Crystal record: Ti2NbWCo8 (Pmm2)

The starting structure is that of TiCo2 (Fd-3m), with 1/4 of the Ti replaced by Nb and 1/4 of the Ti replaced by W in one ordered arrangement.

PBEsol: plane-wave DFT (VASP), gave the structure
SevenNet-l3i5: machine-learned potential, relaxed for itself
r2SCAN: meta-GGA DFT (VASP), at the PBEsol geometry

Computing times, on virtual CPUs of a shared server
Method | k-points | One run
PBEsol (VASP) | 7×7×5 | 3.6 min on 8 CPUs
r2SCAN (VASP) | 7×7×5 | 5.6 min on 16 CPUs
SevenNet-l3i5 | n/a | under 1 s on 1 CPU
One run is the wall time to compute the 12-atom cell from scratch, at fixed geometry with those k-points, plus any analysis of its bands, orbitals and charges, which differs between methods.

The density of states is a broadened average over interpolated bands, and can be 20% or more from the value at the Fermi level itself. The spins were started parallel, and another order may lie lower. The k-mesh alone can make changes of about 3% in the density of states, so its trend here is hardly resolved.

Orthorhombic, Pmm2 (No. 25), with a = 4.642 Å, b = 4.642 Å, c = 6.571 Å
Ti 1a (0, 0, 0.998), 1c (1/2, 0, 0.245)
Co 2e (0.247, 0, 0.627), 2g (0, 0.251, 0.376), 2f (0.247, 1/2, 0.123), 2h (1/2, 0.251, 0.874)
Nb 1d (1/2, 1/2, 0.501)
W 1b (0, 1/2, 0.755)

Property | PBEsol | SevenNet-l3i5 | r2SCAN
Formation energy (eV/atom) | −0.220 | −0.261 | n/a
Spin moment per atom (μB) | 0.18 | n/a | 0.94
Volume per atom (Å³) | 11.80 | 12.30 | n/a
Bulk modulus (GPa) | n/a | 206 | n/a
Density of states within 0.4 eV of E_F (states/eV per atom) | 1.48 | n/a | 1.04

It has no band gap in PBEsol, and the states at the Fermi level are mainly Co d. With 9×9×6 k-points in place of 7×7×5, PBEsol gives a spin moment per atom of 0.15 μB. PBE in the program GPAW has no result, as it didn't converge within the allowed steps. Local-orbital PBE in the program CP2K has no result, as it didn't converge within the allowed steps.

At 0 K, SevenNet-l3i5 finds it unstable, with imaginary vibration in a supercell of 48 atoms (down to 26i cm⁻¹).